MnAu6CdAg (Cm)

MnAu6CdAg was modelled from MnAu6Ag2 (C2/m) by replacing 50% of the Ag by Cd in an ordered pattern.

The geometry is from PBEsol (our DFT code, 420 eV cutoff) under symmetry constraints. Values from the hybrid HSE06 (our DFT code) and the machine-learned potential PET-OMat-S follow a separate relaxation.

Computing times, on virtual CPUs of a shared AMD EPYC server
Method | k-points | One run
PBEsol (our DFT code) | 9×9×4 | 4.1 min on 2 CPUs
r2SCAN (VASP) | 9×9×4 | not given
HSE06 (our DFT code) | 9×9×4 | 2.6 min on 16 CPUs
PET-OMat-S | n/a | under 1 s on 1 CPU
PBEsol+DMFT (w2dynamics) | 10×10×10 | not given
One run is the wall time to compute the 9-atom cell from scratch, at fixed geometry with those k-points, plus any analysis of its bands, orbitals and charges, which differs between methods. DMFT's k-points and times are for primitive cells, which can have fewer atoms, and one run covers its bands and all the iterations of its loop.

The formation energy's elemental references include antiferromagnetic fcc Mn. HSE06 tends to make a metal's bands too wide and its moments too large, so a GGA is often nearer to measurement. Bulk MnAu6CdAg was computed with parallel spins. At its relaxed geometry under PBEsol, the lower of two antiparallel starts ends within 15 meV per magnetic atom, so the true order is left open. The k-mesh alone can make changes of about 3% in the density of states, so its trend here is hardly resolved.

data_MnAu6CdAg
_symmetry_space_group_name_H-M 'Cm'
_symmetry_Int_Tables_number 8
_cell_length_a 9.161
_cell_length_b 4.021
_cell_length_c 8.714
_cell_angle_alpha 90
_cell_angle_beta 109.01
_cell_angle_gamma 90
loop_
_atom_site_label
_atom_site_fract_x
_atom_site_fract_y
_atom_site_fract_z
Mn1 0.0009 0 0.0016
Cd1 0.6659 0 0.5543
Ag1 0.3331 0 0.4434
Au1 0.9968 0 0.328
Au2 0.0018 0 0.6711
Au3 0.669 0 0.8931
Au4 0.3309 0 0.1071
Au5 0.6602 0 0.2165
Au6 0.3413 0 0.7849

Method | Formation energy (eV/atom) | Spin moment per atom (μB) | Volume per atom (Å³) | Bulk modulus (GPa)
PBEsol | −0.090 | 0.46 | 16.86 | n/a
HSE06 | −0.203 | 0.52 | 17.67 | n/a
PET-OMat-S | −0.120 | n/a | 17.84 | 113

It has no band gap in PBEsol. It has none in HSE06 either. Dynamical mean-field theory (PBEsol+DMFT in w2dynamics; U = 6 eV and J = 0.76 eV on Mn d) describes the paramagnet at 600 K. Such results depend on U and J. The paramagnet is a metal whose carriers scatter strongly off the large moments of Mn, so no mass enhancement is given. It has unscreened d moments of up to 3.9 μB.

At 0 K, PET-OMat-S finds no imaginary vibration in a supercell of 72 atoms. Its PBEsol energy of mixing from MnAu6Ag2 and MnAu6Cd2 in the C2/m structure is −9 meV/atom.